Computed properties of Ag2FeI4 (P-42m)

This crystal was modelled from Ag2MnI4 (P-42m) by replacing Mn by Fe. The last r2SCAN+rVV10 run on this cell left a force of 0.08 eV/Å, so it isn't at rest in the electronic state that this run found.

How was it computed?
We optimised the atoms and lattice with plane-wave r2SCAN+rVV10 in our DFT code, keeping the symmetry. We then ran the hybrid HSE06 (VASP) on the result.

Computing times, on virtual CPUs of a shared AMD EPYC server
Method | k-points | One run
r2SCAN+rVV10 (our DFT code) | 4×4×5 | 78 s on 2 CPUs
r2SCAN+rVV10 (VASP) | 4×4×5 | not given
HSE12s (VASP) | 2×2×3 | not given
HSE06 (VASP) | 2×2×3 | not given
PBEsol+DMFT (w2dynamics) | 6×6×6 | not given
One run is the wall time to compute the 7-atom cell from scratch, at fixed geometry with those k-points, plus any analysis of its bands, orbitals and charges, which differs between methods. DMFT's k-points and times are for primitive cells, which can have fewer atoms, and one run covers its bands and all the iterations of its loop.

Spin-orbit coupling is left out of the properties listed below, though the crystal holds I. The formation energy's elemental references include the I2 molecule. Bulk Ag2FeI4 was computed with parallel spins. At its relaxed geometry under rVV10, the lower of two antiparallel starts ends within 15 meV per magnetic atom, so the true order is left open. A review of the runs doubts the band gap and formation energy from r2SCAN+rVV10 (our DFT code), as the run may have ended in a false, metastable or unconverged electronic or spin state.

Where are the atoms?
data_Ag2FeI4
_symmetry_space_group_name_H-M 'P-42m'
_symmetry_Int_Tables_number 111
_cell_length_a 6.391
_cell_length_b 6.391
_cell_length_c 6.116
_cell_angle_alpha 90
_cell_angle_beta 90
_cell_angle_gamma 90
loop_
_atom_site_label
_atom_site_fract_x
_atom_site_fract_y
_atom_site_fract_z
Fe1 0 0 0
Ag1 0 0.5 0
I1 0.2333 0.2333 0.2733

What is known of its stability?
At 0 K, r2SCAN+rVV10 finds it unstable, with imaginary vibration at the zone centre (down to 180i cm⁻¹), though r2SCAN+rVV10 in the program VASP finds no imaginary vibration at the zone centre.

What does the calculation predict?
Band gap (eV): r2SCAN+rVV10 gives 0.42, HSE06 gives 2.78
Formation energy (eV/atom): r2SCAN+rVV10 gives −0.457
Spin moment per atom (μB): r2SCAN+rVV10 gives 0.57, HSE06 gives 0.57
Volume per atom (Å³): r2SCAN+rVV10 gives 35.69

In r2SCAN+rVV10 the valence edge is mainly Fe d and I p; the conduction edge is mainly Fe d. In VASP, r2SCAN+rVV10 gives a band gap of 0.66 eV. With 6×6×6 k-points in place of 4×4×5, r2SCAN+rVV10 gives a band gap of 0.71 eV. The Bethe-Salpeter method HSE06+BSE in the program VASP has no result, as its attraction between an electron and a hole came out nearly as large as the gap, or larger. Dynamical mean-field theory (PBEsol+DMFT in w2dynamics; U = 7.2 eV and J = 0.82 eV on Fe d; a static U of 3 eV on I p) describes the paramagnet at 600 K. Such results depend on U and J, and a gap is typically 0.6 eV off. The paramagnet is an insulator, whose gap is set by a wide band with few states. It has a gap of about 2.1 eV and unscreened d moments of up to 3.9 μB.